K2Zn2Cr2O7 (Pnn2)

The starting structure is that of Rb2Be2Si2O7 (Pnn2), with Si replaced by Cr, Rb replaced by K, and Be replaced by Zn.

VASP relaxed the atoms and the lattice in PBE+U, with PBE PAW potentials (O, K_sv, Cr_pv, Zn), a 520 eV cutoff, Gaussian smearing of 0.05 eV, U = 3.7 eV on Cr d and 4×3×3 k-points along the computed cell's own vectors. r2SCAN was run once at that geometry, with no U, from the same starting spins. Its potential for Cr has the 3p shell in the core. The spins are collinear and spin–orbit coupling is left out, so no moment has an orbital part. An atom's moment is the part within a sphere round it, so the atoms' moments needn't add up to the cell's. In a test, such moments on V to Ni lay typically 0.2 to 0.4 μB from measured ordered moments. In a test, a search of spin orders like the one below ended with antiparallel spins for three in four known antiferromagnets, and with parallel ones for seven in eight ferromagnets.

Computing times, on virtual CPUs of a shared Intel Xeon server
Method | k-points | Work | Runs | Total CPU time
PBE+U (VASP) | 4×3×3 | 1 cell of 26 atoms, relaxed | 4 | 2.5 h
r2SCAN (VASP) | 4×3×3 | 1 cell of 26 atoms, fixed geometry | 1 | 64 min
A total includes any relaxation, mostly from another method's geometry, and further runs for band edges, spin states, other properties or references, whose cells and meshes can differ.

A machine-learned potential finds that the relaxed structure, once disturbed, distorts and gains about 32 meV per atom or more. The PBE+U formation energy is against the pure elements, each relaxed by the same method but with no U on Cr. It includes the fitted corrections of Wang et al. (2021) that the Materials Project uses: −0.687 eV for each O and −1.999 eV for each Cr. In a test on known compounds, such values lay typically 0.05 eV per atom from measured enthalpies, and over 0.18 in one case of ten. It doesn't show whether the crystal is stable against other compounds.

The crystal is orthorhombic (Pnn2). Its 26-atom cell in POSCAR format:
K2Zn2Cr2O7
1.0
5.6157 0 0
0 8.388 0
0 0 9.6984
O K Cr Zn
14 4 4 4
Direct
0.329 0.7556 0.6611
0.1059 0.3137 0.4976
0.3551 0.7317 0.2938
0.6449 0.2683 0.2938
0.671 0.2444 0.6611
0 0 0.5671
0.8551 0.7683 0.7938
0.8941 0.6863 0.4976
0.5 0.5 0.0671
0.6059 0.1863 0.9976
0.171 0.2556 0.1611
0.1449 0.2317 0.7938
0.3941 0.8137 0.9976
0.829 0.7444 0.1611
0.5 0 0.4596
0 0 0.0057
0 0.5 0.9596
0.5 0.5 0.5057
0.0191 0.7972 0.6372
0.9809 0.2028 0.6372
0.4809 0.2972 0.1372
0.5191 0.7028 0.1372
0.4797 0.2183 0.8196
0.0203 0.7183 0.3196
0.9797 0.2817 0.3196
0.5203 0.7817 0.8196

Spin moments in μB, in the same order of atoms:
PBE+U: −0.02 −0.02 −0.02 −0.02 −0.02 −0.04 −0.02 −0.02 −0.04 −0.02 −0.02 −0.02 −0.02 −0.02 0.00 0.00 0.00 0.00 2.01 2.01 2.01 2.01 0.01 0.01 0.01 0.01
r2SCAN: 0.00 0.01 0.00 0.00 0.00 −0.02 0.00 0.01 −0.02 0.01 0.00 0.00 0.01 0.00 0.00 0.00 0.00 0.00 1.89 1.89 1.89 1.89 0.02 0.02 0.02 0.02

Property | Method and value
Net spin moment of the 26-atom cell | PBE+U gives 8.00 μB, r2SCAN gives 8.00 μB
Formation energy | PBE+U gives −1.878 eV/atom
Volume | PBE+U gives 17.57 Å³ per atom

In PBE+U the state given has parallel spins, and a gap at the computed k-points. Its spins started with sizes of 4 μB on Cr. The crystal was first relaxed from a start with parallel spins, and two other patterns of signs were then tried at that geometry. The first state is the one given. The nearest other had antiparallel spins that cancel, and lay 1 meV per atom of Cr above it. So small a difference leaves the true order open. The relaxation kept the symmetry of the atoms and their starting spins. Any distortions of under 0.02 Å were then averaged out.